ZrTiGe (Pnma)

ZrTiGe was modelled from ZrNiGe (Pnma) by replacing Ni by Ti.

Method
The geometry is from r2SCAN (VASP, 500 eV cutoff) under symmetry constraints. Values from PBEsol (Quantum ESPRESSO) and the machine-learned potential MACE-MPA-0 follow a separate relaxation.

Computing times, on virtual CPUs of a shared Intel Xeon server
Method | k-points | One run
r2SCAN (VASP) | 5×9×5 | not given
r2SCAN (GPAW) | 5×9×5 | 15 min on 8 CPUs
PBEsol (Quantum ESPRESSO) | 5×9×5 | not given
rMS-RPBEl (VASP) | 5×9×5 | not given
MACE-MPA-0 | n/a | under 1 s on 1 CPU
One run is the wall time to compute the 12-atom cell from scratch, at fixed geometry with those k-points, plus any analysis of its bands, orbitals and charges, which differs between methods.

r2SCAN tends to overstate a metal's moments. The density of states is a broadened average over interpolated bands, and can be 20% or more from the value at the Fermi level itself. The spins were started parallel, and another order may lie lower.

Structure
The crystal is orthorhombic (Pnma). Its primitive cell in POSCAR format:
ZrTiGe
1.0
6.974 0 0
0 3.7417 0
0 0 8.4081
Ti Ge Zr
4 4 4
Direct
0.6272 0.25 0.0569
0.3728 0.75 0.9431
0.8728 0.75 0.5569
0.1272 0.25 0.4431
0.7525 0.25 0.3578
0.2475 0.75 0.6422
0.7475 0.75 0.8578
0.2525 0.25 0.1422
0.546 0.25 0.6631
0.454 0.75 0.3369
0.954 0.75 0.1631
0.046 0.25 0.8369

Properties
Property | r2SCAN | PBEsol | MACE-MPA-0
Formation energy (eV/atom) | −0.823 | −0.788 | −0.748
Spin moment per atom (μB) | 0.35 | 0.13 | n/a
Volume per atom (Å³) | 18.28 | 17.69 | 18.04
Bulk modulus (GPa) | n/a | n/a | 129
Density of states within 0.4 eV of E_F (states/eV per atom) | 0.58 | 0.94 | n/a

It has no band gap in r2SCAN, and the states at the Fermi level are mainly Ti d and Zr d.

Stability
At 0 K, MACE-MPA-0 finds no imaginary vibration in a supercell of 48 atoms.